Relaxed structures: GeSi2

In GeSi2, one Si atom in 24 (next to 4 Si) was replaced by Mg, P or Ga. All runs used one cell of 36 atoms, in which the atoms and the lattice relaxed.

GeSi2 (P63/mmc), relaxed in r2SCAN (VASP):
{"group": "P6_3/mmc", "cell": {"a": 3.879, "c": 19.261}, "sites": [["Ge", "4f", "1/3", "2/3", 0.523], ["Si", "4f", "1/3", "2/3", 0.1883], ["Si", "4f", "1/3", "2/3", 0.6481]]}

GeSi2 (P63/mmc), relaxed in PBEsol (VASP):
{"group": "P6_3/mmc", "cell": {"a": 3.876, "c": 19.232}, "sites": [["Ge", "4f", "1/3", "2/3", 0.5231], ["Si", "4f", "1/3", "2/3", 0.1883], ["Si", "4f", "1/3", "2/3", 0.6482]]}

Mg substituting for Si (next to 4 Si) in GeSi2 (P63/mmc), 1 in 24, spin-polarized, relaxed in r2SCAN (VASP):
{"group": "P31m", "cell": {"a": 6.739, "c": 19.442}, "sites": [["Ge", "1a", 0, 0, 0.5226], ["Ge", "1a", 0, 0, 0.9784], ["Ge", "2b", "1/3", "2/3", 0.5262], ["Ge", "2b", "1/3", "2/3", 0.9729], ["Ge", "3c", 0, 0.3378, 0.478], ["Ge", "3c", 0, 0.3404, 0.022], ["Mg", "1a", 0, 0, 0.1887], ["Si", "1a", 0, 0, 0.3194], ["Si", "1a", 0, 0, 0.647], ["Si", "1a", 0, 0, 0.8532], ["Si", "2b", "1/3", "2/3", 0.189], ["Si", "2b", "1/3", "2/3", 0.3124], ["Si", "2b", "1/3", "2/3", 0.6498], ["Si", "2b", "1/3", "2/3", 0.8493], ["Si", "3c", 0, 0.3312, 0.8108], ["Si", "3c", 0, 0.3315, 0.6887], ["Si", "3c", 0, 0.3337, 0.3539], ["Si", "3c", 0, 0.3607, 0.1438]]}

Mg substituting for Si (next to 4 Si) in GeSi2 (P63/mmc), 1 in 24, spin-polarized, relaxed in PBEsol (VASP):
{"group": "P31m", "cell": {"a": 6.728, "c": 19.425}, "sites": [["Ge", "1a", 0, 0, 0.5221], ["Ge", "1a", 0, 0, 0.9786], ["Ge", "2b", "1/3", "2/3", 0.5267], ["Ge", "2b", "1/3", "2/3", 0.9723], ["Ge", "3c", 0, 0.3385, 0.478], ["Ge", "3c", 0, 0.3409, 0.022], ["Mg", "1a", 0, 0, 0.1891], ["Si", "1a", 0, 0, 0.3197], ["Si", "1a", 0, 0, 0.6464], ["Si", "1a", 0, 0, 0.8536], ["Si", "2b", "1/3", "2/3", 0.1893], ["Si", "2b", "1/3", "2/3", 0.3124], ["Si", "2b", "1/3", "2/3", 0.6501], ["Si", "2b", "1/3", "2/3", 0.8488], ["Si", "3c", 0, 0.3306, 0.8107], ["Si", "3c", 0, 0.331, 0.6887], ["Si", "3c", 0, 0.3342, 0.354], ["Si", "3c", 0, 0.3603, 0.1437]]}

P substituting for Si (next to 4 Si) in GeSi2 (P63/mmc), 1 in 24, spin-polarized, relaxed in r2SCAN (VASP):
{"group": "P31m", "cell": {"a": 6.728, "c": 19.132}, "sites": [["Ge", "1a", 0, 0, 0.5228], ["Ge", "1a", 0, 0, 0.9773], ["Ge", "2b", "1/3", "2/3", 0.5212], ["Ge", "2b", "1/3", "2/3", 0.9793], ["Ge", "3c", 0, 0.3313, 0.0245], ["Ge", "3c", 0, 0.3314, 0.4756], ["P", "1a", 0, 0, 0.1877], ["Si", "1a", 0, 0, 0.3098], ["Si", "1a", 0, 0, 0.6485], ["Si", "1a", 0, 0, 0.8516], ["Si", "2b", "1/3", "2/3", 0.1892], ["Si", "2b", "1/3", "2/3", 0.3116], ["Si", "2b", "1/3", "2/3", 0.6472], ["Si", "2b", "1/3", "2/3", 0.8531], ["Si", "3c", 0, 0.3333, 0.3495], ["Si", "3c", 0, 0.3335, 0.1498], ["Si", "3c", 0, 0.3341, 0.8122], ["Si", "3c", 0, 0.3342, 0.688]]}

P substituting for Si (next to 4 Si) in GeSi2 (P63/mmc), 1 in 24, spin-polarized, relaxed in PBEsol (VASP):
{"group": "P31m", "cell": {"a": 6.723, "c": 19.098}, "sites": [["Ge", "1a", 0, 0, 0.5231], ["Ge", "1a", 0, 0, 0.9769], ["Ge", "2b", "1/3", "2/3", 0.5212], ["Ge", "2b", "1/3", "2/3", 0.9793], ["Ge", "3c", 0, 0.3309, 0.0245], ["Ge", "3c", 0, 0.3311, 0.4756], ["P", "1a", 0, 0, 0.1877], ["Si", "1a", 0, 0, 0.3098], ["Si", "1a", 0, 0, 0.6489], ["Si", "1a", 0, 0, 0.8511], ["Si", "2b", "1/3", "2/3", 0.1892], ["Si", "2b", "1/3", "2/3", 0.3118], ["Si", "2b", "1/3", "2/3", 0.6473], ["Si", "2b", "1/3", "2/3", 0.8531], ["Si", "3c", 0, 0.3326, 0.1499], ["Si", "3c", 0, 0.3331, 0.3495], ["Si", "3c", 0, 0.3344, 0.8122], ["Si", "3c", 0, 0.3344, 0.688]]}

Ga substituting for Si (next to 4 Si) in GeSi2 (P63/mmc), 1 in 24, relaxed in r2SCAN (VASP):
{"group": "P31m", "cell": {"a": 6.713, "c": 19.339}, "sites": [["Ga", "1a", 0, 0, 0.1885], ["Ge", "1a", 0, 0, 0.523], ["Ge", "1a", 0, 0, 0.9777], ["Ge", "2b", "1/3", "2/3", 0.5246], ["Ge", "2b", "1/3", "2/3", 0.9752], ["Ge", "3c", 0, 0.3353, 0.4764], ["Ge", "3c", 0, 0.3365, 0.0242], ["Si", "1a", 0, 0, 0.3127], ["Si", "1a", 0, 0, 0.6475], ["Si", "1a", 0, 0, 0.8529], ["Si", "2b", "1/3", "2/3", 0.1876], ["Si", "2b", "1/3", "2/3", 0.3108], ["Si", "2b", "1/3", "2/3", 0.6487], ["Si", "2b", "1/3", "2/3", 0.8512], ["Si", "3c", 0, 0.3323, 0.8113], ["Si", "3c", 0, 0.3325, 0.6887], ["Si", "3c", 0, 0.3329, 0.3521], ["Si", "3c", 0, 0.3381, 0.1478]]}

Ga substituting for Si (next to 4 Si) in GeSi2 (P63/mmc), 1 in 24, relaxed in PBEsol (VASP):
{"group": "P31m", "cell": {"a": 6.705, "c": 19.315}, "sites": [["Ga", "1a", 0, 0, 0.1885], ["Ge", "1a", 0, 0, 0.5229], ["Ge", "1a", 0, 0, 0.9778], ["Ge", "2b", "1/3", "2/3", 0.5247], ["Ge", "2b", "1/3", "2/3", 0.9751], ["Ge", "3c", 0, 0.3355, 0.4762], ["Ge", "3c", 0, 0.3366, 0.0244], ["Si", "1a", 0, 0, 0.3125], ["Si", "1a", 0, 0, 0.6473], ["Si", "1a", 0, 0, 0.8531], ["Si", "2b", "1/3", "2/3", 0.1874], ["Si", "2b", "1/3", "2/3", 0.3107], ["Si", "2b", "1/3", "2/3", 0.6489], ["Si", "2b", "1/3", "2/3", 0.851], ["Si", "3c", 0, 0.3321, 0.8114], ["Si", "3c", 0, 0.3323, 0.6887], ["Si", "3c", 0, 0.333, 0.3519], ["Si", "3c", 0, 0.3375, 0.1481]]}
